Relaxed structures: La5NS4

Films of La5NS4 with (110) faces were cut to different thicknesses. Each has the bulk's composition, and bare surfaces. Indices refer to the conventional cell of the ordered crystal (I4/mmm). On the cubic axes of the simpler crystal in which N and S aren't told apart, (110) is of the type {100}. The in-plane lattice was held at the bulk's, and all atoms relaxed.

La5NS4 (I4/mmm), relaxed in PBEsol:
{"group": "I4/mmm", "cell": {"a": 4.053, "c": 28.408}, "sites": [["La", "2a", 0, 0, 0], ["La", "4e", 0, 0, 0.2005], ["La", "4e", 0, 0, 0.412], ["N", "2b", 0, 0, 0.5], ["S", "4e", 0, 0, 0.0991], ["S", "4e", 0, 0, 0.3039]]}

La5NS4 (I4/mmm), relaxed in r2SCAN+rVV10:
{"group": "I4/mmm", "cell": {"a": 4.093, "c": 28.694}, "sites": [["La", "2a", 0, 0, 0], ["La", "4e", 0, 0, 0.2007], ["La", "4e", 0, 0, 0.4129], ["N", "2b", 0, 0, 0.5], ["S", "4e", 0, 0, 0.0991], ["S", "4e", 0, 0, 0.3042]]}

The (110) surface of La5NS4 (I4/mmm), 5.7 Å film, relaxed in r2SCAN:
20
Lattice="5.8113 0 0 -2.9056 14.4053 0 0 0 15.8656" pbc="T T F"
S 2.906 2.863 6.335
S 0 5.653 6.291
S 2.906 8.752 6.291
S 0 11.543 6.335
La 0 2.602 6.61
La 2.906 11.803 6.61
La 2.906 5.808 6.659
La 0 8.597 6.659
La 2.906 0 6.75
N 0 0 6.852
N 2.906 0 9.013
La 0 0 9.115
La 0 5.808 9.207
La 2.906 8.597 9.207
La 2.906 2.602 9.256
La 0 11.803 9.256
S 0 2.863 9.531
S 2.906 11.543 9.531
S 2.906 5.653 9.575
S 0 8.752 9.575

The (110) surface of La5NS4 (I4/mmm), 5.7 Å film, relaxed in PBEsol:
20
Lattice="5.7311 0 0 -2.8656 14.2041 0 0 0 15.8656" pbc="T T F"
S 0 5.592 6.336
S 2.866 8.612 6.336
S 2.866 2.821 6.351
S 0 11.383 6.351
La 0 2.577 6.627
La 2.866 11.627 6.627
La 2.866 0 6.742
La 2.866 5.704 6.656
La 0 8.5 6.656
N 0 0 6.856
N 2.866 0 9.009
La 0 0 9.123
La 2.866 2.577 9.239
La 0 5.704 9.209
La 2.866 8.5 9.209
La 0 11.627 9.239
S 0 2.821 9.515
S 2.866 5.592 9.529
S 0 8.612 9.529
S 2.866 11.383 9.515

The (110) surface of La5NS4 (I4/mmm), 5.7 Å film, relaxed in r2SCAN+rVV10:
20
Lattice="5.7887 0 0 -2.8944 14.3462 0 0 0 15.8656" pbc="T T F"
S 2.894 2.853 6.336
S 0 5.63 6.293
S 2.894 8.717 6.293
S 0 11.493 6.336
La 0 2.594 6.61
La 2.894 11.752 6.61
La 2.894 0 6.748
La 2.894 5.782 6.66
La 0 8.564 6.66
N 0 0 6.851
N 2.894 0 9.015
La 0 0 9.118
La 0 5.782 9.206
La 2.894 8.564 9.206
La 2.894 2.594 9.255
La 0 11.752 9.255
S 0 2.853 9.53
S 2.894 11.493 9.53
S 2.894 5.63 9.572
S 0 8.717 9.572

The (110) surface of La5NS4 (I4/mmm), 8.6 Å film, relaxed in r2SCAN:
30
Lattice="5.8113 0 0 -2.9056 14.4053 0 0 0 18.7312" pbc="T T F"
S 2.906 2.808 6.308
S 0 5.692 6.312
S 2.906 8.714 6.312
S 0 11.597 6.308
La 0 2.403 6.553
La 2.906 5.752 6.583
La 0 8.653 6.583
La 2.906 12.002 6.553
N 0 0 6.793
La 2.906 0 6.987
La 0 0 9.366
N 2.906 0 9.366
La 2.906 2.715 9.366
S 0 2.884 9.366
S 2.906 5.67 9.366
La 0 5.805 9.366
La 2.906 8.601 9.366
S 0 8.735 9.366
S 2.906 11.521 9.366
La 0 11.69 9.366
La 2.906 0 11.744
N 0 0 11.938
La 2.906 5.752 12.148
La 0 8.653 12.148
La 0 2.403 12.179
La 2.906 12.002 12.179
S 2.906 2.808 12.423
S 0 5.692 12.419
S 2.906 8.714 12.419
S 0 11.597 12.423

The (110) surface of La5NS4 (I4/mmm), 8.6 Å film, relaxed in PBEsol:
30
Lattice="5.7311 0 0 -2.8656 14.2041 0 0 0 18.7312" pbc="T T F"
S 2.866 2.775 6.353
S 0 5.607 6.36
S 2.866 8.597 6.36
S 0 11.429 6.353
La 0 2.416 6.593
La 2.866 5.671 6.619
La 0 8.533 6.619
La 2.866 11.788 6.593
N 0 0 6.835
La 2.866 0 6.996
La 0 0 9.366
N 2.866 0 9.366
La 2.866 2.694 9.366
S 0 2.838 9.366
S 2.866 5.608 9.366
La 0 5.707 9.366
La 2.866 8.497 9.366
S 0 8.596 9.366
S 2.866 11.367 9.366
La 0 11.51 9.366
La 2.866 0 11.736
N 0 0 11.896
La 0 2.416 12.139
La 2.866 5.671 12.112
La 0 8.533 12.112
La 2.866 11.788 12.139
S 2.866 2.775 12.378
S 0 5.607 12.371
S 2.866 8.597 12.371
S 0 11.429 12.378

The (110) surface of La5NS4 (I4/mmm), 8.6 Å film, relaxed in r2SCAN+rVV10:
30
Lattice="5.7887 0 0 -2.8944 14.3462 0 0 0 18.7312" pbc="T T F"
S 2.894 2.8 6.315
S 0 5.659 6.32
S 2.894 8.687 6.32
S 0 11.546 6.315
La 0 2.409 6.559
La 2.894 5.731 6.591
La 0 8.615 6.591
La 2.894 11.937 6.559
N 0 0 6.803
La 2.894 0 6.988
La 0 0 9.366
N 2.894 0 9.366
La 2.894 2.705 9.366
S 0 2.874 9.366
S 2.894 5.647 9.366
La 0 5.779 9.366
La 2.894 8.567 9.366
S 0 8.699 9.366
S 2.894 11.473 9.366
La 0 11.641 9.366
La 2.894 0 11.743
N 0 0 11.928
La 2.894 5.731 12.14
La 0 8.615 12.14
La 0 2.409 12.172
La 2.894 11.937 12.172
S 2.894 2.8 12.416
S 0 5.659 12.411
S 2.894 8.687 12.411
S 0 11.546 12.416

The (110) surface of La5NS4 (I4/mmm), 11.5 Å film, relaxed in r2SCAN:
40
Lattice="5.8113 0 0 -2.9056 14.4053 0 0 0 21.5968" pbc="T T F"
S 2.906 2.798 6.302
S 0 5.697 6.303
S 2.906 8.708 6.303
S 0 11.607 6.302
La 0 2.353 6.548
La 2.906 5.753 6.54
La 0 8.652 6.54
La 2.906 12.052 6.548
N 0 0 6.893
La 2.906 0 7.075
S 0 2.869 9.315
S 2.906 5.667 9.327
La 0 5.781 9.345
La 2.906 8.624 9.345
S 0 8.738 9.327
S 2.906 11.536 9.315
N 2.906 0 9.395
La 2.906 2.663 9.398
La 0 11.742 9.398
La 0 0 9.538
La 2.906 0 12.059
N 0 0 12.202
La 0 2.663 12.199
La 2.906 11.742 12.199
S 2.906 2.869 12.282
S 0 5.667 12.27
La 2.906 5.781 12.252
La 0 8.624 12.252
S 2.906 8.738 12.27
S 0 11.536 12.282
La 0 0 14.522
N 2.906 0 14.704
La 2.906 2.353 15.049
La 0 12.052 15.049
La 0 5.753 15.057
La 2.906 8.652 15.057
S 0 2.798 15.295
S 2.906 5.697 15.294
S 0 8.708 15.294
S 2.906 11.607 15.295

The (110) surface of La5NS4 (I4/mmm), 11.5 Å film, relaxed in PBEsol:
40
Lattice="5.7311 0 0 -2.8656 14.2041 0 0 0 21.5968" pbc="T T F"
S 2.866 2.766 6.365
S 0 5.608 6.37
S 2.866 8.596 6.37
S 0 11.438 6.365
La 0 2.369 6.607
La 2.866 5.672 6.594
La 0 8.532 6.594
La 2.866 11.835 6.607
N 0 0 6.96
La 2.866 0 7.092
S 0 2.826 9.341
S 2.866 11.378 9.341
N 2.866 0 9.408
La 2.866 2.65 9.409
S 2.866 5.601 9.35
La 0 5.69 9.365
La 2.866 8.514 9.365
S 0 8.603 9.35
La 0 11.554 9.409
La 0 0 9.542
La 2.866 0 12.055
N 0 0 12.189
La 0 2.65 12.188
S 0 5.601 12.246
La 2.866 5.69 12.232
La 0 8.514 12.232
S 2.866 8.603 12.246
La 2.866 11.554 12.188
S 2.866 2.826 12.256
S 0 11.378 12.256
La 0 0 14.505
N 2.866 0 14.637
La 2.866 2.369 14.99
La 0 5.672 15.003
La 2.866 8.532 15.003
La 0 11.835 14.99
S 0 2.766 15.232
S 2.866 5.608 15.227
S 0 8.596 15.227
S 2.866 11.438 15.232

The (110) surface of La5NS4 (I4/mmm), 11.5 Å film, relaxed in r2SCAN+rVV10:
40
Lattice="5.7887 0 0 -2.8944 14.3462 0 0 0 21.5968" pbc="T T F"
S 2.894 2.791 6.314
S 0 5.663 6.315
S 2.894 8.683 6.315
S 0 11.556 6.314
La 0 2.36 6.559
La 2.894 5.732 6.552
La 0 8.614 6.552
La 2.894 11.986 6.559
N 0 0 6.908
La 2.894 0 7.078
S 0 2.86 9.32
S 2.894 5.643 9.334
La 0 5.758 9.349
La 2.894 8.588 9.349
S 0 8.703 9.334
S 2.894 11.487 9.32
N 2.894 0 9.399
La 2.894 2.656 9.401
La 0 11.691 9.401
La 0 0 9.539
La 2.894 0 12.058
N 0 0 12.197
La 0 2.656 12.196
La 2.894 5.758 12.248
La 0 8.588 12.248
La 2.894 11.691 12.196
S 2.894 2.86 12.276
S 0 5.643 12.263
S 2.894 8.703 12.263
S 0 11.487 12.276
La 0 0 14.519
N 2.894 0 14.689
La 2.894 2.36 15.038
La 0 5.732 15.045
La 2.894 8.614 15.045
La 0 11.986 15.038
S 0 2.791 15.282
S 2.894 5.663 15.281
S 0 8.683 15.281
S 2.894 11.556 15.282
